Relaxed structures: SbAs2Se6

In SbAs2Se6, one As atom in 8 was replaced by C, Sn or Te. All runs used one cell of 36 atoms, in which the atoms and the lattice relaxed.

SbAs2Se6 (C2/c), relaxed in vdW-DF3-opt1 (Quantum ESPRESSO):
{"group": "C2/c", "cell": {"a": 13.85, "b": 10.456, "c": 6.869, "beta": 118.1}, "sites": [["As", "8f", 0.2104, 0.4236, 0.443], ["Sb", "4e", 0, 0.0831, 0.25], ["Se", "8f", 0.0669, 0.4201, 0.6074], ["Se", "8f", 0.1365, 0.1078, 0.707], ["Se", "8f", 0.1546, 0.2296, 0.204]]}

SbAs2Se6 (C2/c), relaxed in r2SCAN (our DFT code):
{"group": "C2/c", "cell": {"a": 13.942, "b": 10.946, "c": 7.229, "beta": 119.45}, "sites": [["As", "8f", 0.2044, 0.4214, 0.3811], ["Sb", "4e", 0, 0.095, 0.25], ["Se", "8f", 0.0704, 0.4306, 0.6007], ["Se", "8f", 0.137, 0.0968, 0.6953], ["Se", "8f", 0.1464, 0.2312, 0.1952]]}

SbAs2Se6 (C2/c), relaxed in HSE06 (our DFT code):
{"group": "C2/c", "cell": {"a": 13.956, "b": 11.003, "c": 7.396, "beta": 120.64}, "sites": [["As", "8f", 0.202, 0.4214, 0.3788], ["Sb", "4e", 0, 0.0983, 0.25], ["Se", "8f", 0.0699, 0.4317, 0.6045], ["Se", "8f", 0.1427, 0.0928, 0.6896], ["Se", "8f", 0.1433, 0.2315, 0.1973]]}

Sn substituting for As in SbAs2Se6 (C2/c), 1 in 8, relaxed in PBEsol (our DFT code):
36
Lattice="-3.6381 -5.2134 -6.034 -3.6074 5.2302 -6.0669 10.2321 -5.1739 -6.0168" pbc="T T T"
Sb 2.187 -4.314 -16.6
Se 2.571 -4.018 -13.884
Se 5.186 -2.337 -13.328
Se 6.007 -5.99 -12.684
Se -0.828 -0.891 -12.568
As -3.333 -0.789 -11.767
As 3.571 -5.928 -11.743
Se -6.043 -1.082 -10.857
Se 0.867 -6.349 -10.841
Se 1.17 -2.95 -10.816
Sb -1.177 -4.435 -10.542
Se 3.53 -7.956 -10.328
Se -3.457 -2.812 -10.344
Se 3.752 -1.001 -10.33
Se 4.395 -4.367 -9.717
Se -2.575 0.802 -9.742
As 8.048 -5.981 -9.331
Sn 1.139 -0.654 -9.339
As 1.841 -4.363 -8.819
As -5.094 0.829 -8.78
Se 5.529 -6.006 -8.395
Se -1.466 -0.836 -8.398
Se -0.751 -4.097 -7.881
Se 6.425 -2.319 -7.854
Se -0.561 2.818 -7.843
Sb 4.203 -0.794 -7.535
Se 1.998 1.154 -7.374
Se 8.944 -4.057 -7.263
Se 1.942 -2.404 -7.297
As 6.471 -4.299 -6.357
As -0.578 0.85 -6.324
Se 3.826 -4.299 -5.362
Se -3.067 0.837 -5.357
Se -2.151 -2.837 -4.776
Se 0.397 -1.095 -4.255
Sb 0.839 -0.858 -1.487

Sn substituting for As in SbAs2Se6 (C2/c), 1 in 8, relaxed in r2SCAN (our DFT code) (doubtful: the cells may differ in a second way, such as a distortion that only some of them made, so their differences needn't come from the stated change):
36
Lattice="-3.8299 -5.4506 -6.3079 -3.8102 5.5516 -6.4066 10.5586 -5.4248 -6.1481" pbc="T T T"
Sb 1.969 -4.566 -17.314
As 4.865 -4.187 -15.381
Se 2.498 -4.176 -14.653
Se 5.284 -2.47 -13.734
Se 6.077 -6.323 -12.967
Se -0.861 -0.915 -12.899
As -3.227 -0.628 -12.083
As 3.812 -6.114 -11.96
Se -6.645 -0.898 -11.512
Se 0.588 -6.622 -11.339
Se 1.282 -3.039 -11.1
Se -3.648 -2.779 -11.073
Sb -1.326 -4.7 -11.017
Se 3.541 -8.272 -10.851
Se 3.81 -0.87 -10.731
Se -2.618 0.639 -10.122
Se 4.494 -4.805 -10.026
As 8.082 -6.186 -9.83
Sn 1.154 -0.647 -9.732
As 1.52 -4.316 -9.063
Se 5.778 -6.311 -8.77
Se -1.422 -0.919 -8.843
Se -0.926 -4.297 -8.447
Se -0.924 3.016 -8.362
Se 6.439 -2.494 -8.215
Se 1.855 1.284 -7.872
Sb 4.357 -0.995 -7.668
Se 1.924 -2.395 -7.618
Se 9.224 -4.209 -7.362
As -0.389 1.267 -6.821
As 6.84 -4.274 -6.618
Se -3.206 0.617 -5.569
Se 4.061 -4.731 -5.42
Se -2.385 -2.915 -4.861
Se 0.51 -0.949 -4.312
Sb 0.704 -1.073 -1.527

Te substituting for As in SbAs2Se6 (C2/c), 1 in 8, relaxed in PBEsol (our DFT code):
36
Lattice="-3.6677 -5.2037 -6.1002 -3.6498 5.1989 -6.1057 10.2413 -5.1823 -6.0254" pbc="T T T"
Sb 2.13 -4.312 -16.693
Se 2.508 -4.046 -13.956
Se 5.125 -2.369 -13.405
Se -0.962 -0.857 -12.818
Se 5.998 -5.996 -12.743
As -3.497 -0.817 -11.901
As 3.546 -5.937 -11.797
Se -6.098 -1.088 -10.963
Se 0.845 -6.33 -10.919
Se 1.141 -2.934 -10.932
Sb -1.213 -4.43 -10.632
Se -3.526 -2.849 -10.451
Se 3.484 -7.969 -10.391
Se 3.767 -1.059 -10.358
Se 4.379 -4.4 -9.753
Se -2.656 0.81 -9.825
As 8.032 -5.975 -9.367
Te 1.097 -0.731 -9.446
As -5.132 0.813 -8.854
As 1.818 -4.429 -8.807
Se -1.577 -0.842 -8.484
Se 5.549 -6.018 -8.432
Se -0.748 -4.107 -7.917
Se -0.594 2.79 -7.859
Se 6.444 -2.328 -7.849
Sb 4.196 -0.807 -7.555
Se 8.948 -4.062 -7.259
Se 1.946 -2.465 -7.296
Se 2.035 1.121 -7.305
As 6.478 -4.309 -6.385
As -0.584 0.809 -6.342
Se 3.758 -4.293 -5.482
Se -3.082 0.829 -5.399
Se -2.155 -2.818 -4.799
Se 0.413 -1.106 -4.282
Sb 0.813 -0.857 -1.508

Te substituting for As in SbAs2Se6 (C2/c), 1 in 8, relaxed in vdW-DF3-opt1 (Quantum ESPRESSO):
36
Lattice="-3.7098 -5.2303 -6.1203 -3.6933 5.2289 -6.1277 10.2915 -5.2109 -6.0029" pbc="T T T"
Sb 2.092 -4.325 -16.71
Se 2.458 -4.049 -13.963
Se 5.116 -2.39 -13.388
Se -1.009 -0.871 -12.834
Se 6.006 -6.047 -12.73
As -3.551 -0.814 -11.919
As 3.55 -5.962 -11.784
Se 1.121 -2.95 -10.969
Se -6.201 -1.109 -10.993
Se 0.789 -6.378 -10.918
Sb -1.256 -4.441 -10.65
Se -3.593 -2.857 -10.459
Se 3.466 -8.008 -10.376
Se 3.774 -1.084 -10.382
Se -2.697 0.821 -9.839
Se 4.379 -4.409 -9.745
Te 1.092 -0.73 -9.462
As 8.061 -6.007 -9.372
As -5.188 0.817 -8.877
As 1.794 -4.445 -8.808
Se -1.603 -0.858 -8.502
Se 5.556 -6.06 -8.428
Se -0.805 -4.104 -7.921
Se 6.47 -2.34 -7.869
Se -0.613 2.813 -7.894
Sb 4.21 -0.823 -7.545
Se 9.001 -4.064 -7.266
Se 1.914 -2.466 -7.288
Se 2.038 1.147 -7.332
As 6.508 -4.329 -6.391
As -0.602 0.819 -6.364
Se 3.773 -4.315 -5.48
Se -3.118 0.842 -5.414
Se -2.171 -2.843 -4.831
Se 0.416 -1.126 -4.306
Sb 0.812 -0.875 -1.508
